ScFe4P2 (P42/mnm)

The starting structure is Materials Project mp-510133.

Method
VASP relaxed the atoms and the lattice in PBE, with PBE PAW potentials (P, Sc_sv, Fe_pv), a 520 eV cutoff, Gaussian smearing of 0.1 eV and 4×4×7 k-points along the computed cell's own vectors. The spins are collinear and spin–orbit coupling is left out, so no moment has an orbital part. An atom's moment is the part within a sphere round it, so the atoms' moments needn't add up to the cell's. In a test, such moments on V to Ni lay typically 0.2 to 0.4 μB from measured ordered moments. In a test, a search of spin orders like the one below ended with antiparallel spins for three in four known antiferromagnets, and with parallel ones for seven in eight ferromagnets.

Computing times, on virtual CPUs of a shared Intel Xeon server
Method | k-points | Work | Runs | Total CPU time
PBE (VASP) | 4×4×7 | 1 cell of 14 atoms, relaxed | 5 | 9.8 h
A total includes any relaxation, mostly from another method's geometry, and further runs for band edges, spin states, other properties or references, whose cells and meshes can differ.

The PBE formation energy is against the pure elements, each relaxed by the same method, and has no fitted corrections. In a test on known compounds, such values lay typically 0.05 eV per atom from measured enthalpies, and over 0.18 in one case of ten. It doesn't show whether the crystal is stable against other compounds.

Results
Property | Method and value
Net spin moment of the 14-atom cell | PBE gives 7.48 μB
Formation energy | PBE gives −0.719 eV/atom
Volume | PBE gives 12.09 Å³ per atom

In PBE the state given has parallel spins, and no gap or one of under 0.1 eV. Its spins started with sizes of 3 μB on Fe. The crystal was first relaxed from a start with parallel spins, and two other patterns of signs were then tried at that geometry. The first state is the one given. The nearest other had antiparallel spins that cancel, and lay 12 meV per atom of Fe above it. An order that wasn't tried may lie lower. The relaxation kept the symmetry of the atoms and their starting spins. Any distortions of under 0.02 Å were then averaged out.

Structure
The crystal is tetragonal (P42/mnm). Its 14-atom cell in fractional coordinates:
a, b, c = 6.867, 6.867, 3.59 Å; α, β, γ = 90°, 90°, 90°
P 0.7804 0.2196 0
P 0.7196 0.7196 0.5
P 0.2804 0.2804 0.5
P 0.2196 0.7804 0
Sc 0 0 0.5
Sc 0.5 0.5 0
Fe 0.3407 0.0826 0
Fe 0.5826 0.1593 0.5
Fe 0.4174 0.8407 0.5
Fe 0.6593 0.9174 0
Fe 0.1593 0.5826 0.5
Fe 0.8407 0.4174 0.5
Fe 0.0826 0.3407 0
Fe 0.9174 0.6593 0

Spin moments in μB, in the same order of atoms:
PBE: −0.04 −0.04 −0.04 −0.04 −0.13 −0.13 1.02 1.02 1.02 1.02 1.02 1.02 1.02 1.02

Experiment
The measured lattice constant a is 6.962 Å (Jeitschko et al., 1990), while PBE gives 6.867 Å. The measured lattice constant c is 3.622 Å (Jeitschko et al., 1990), while PBE gives 3.590 Å.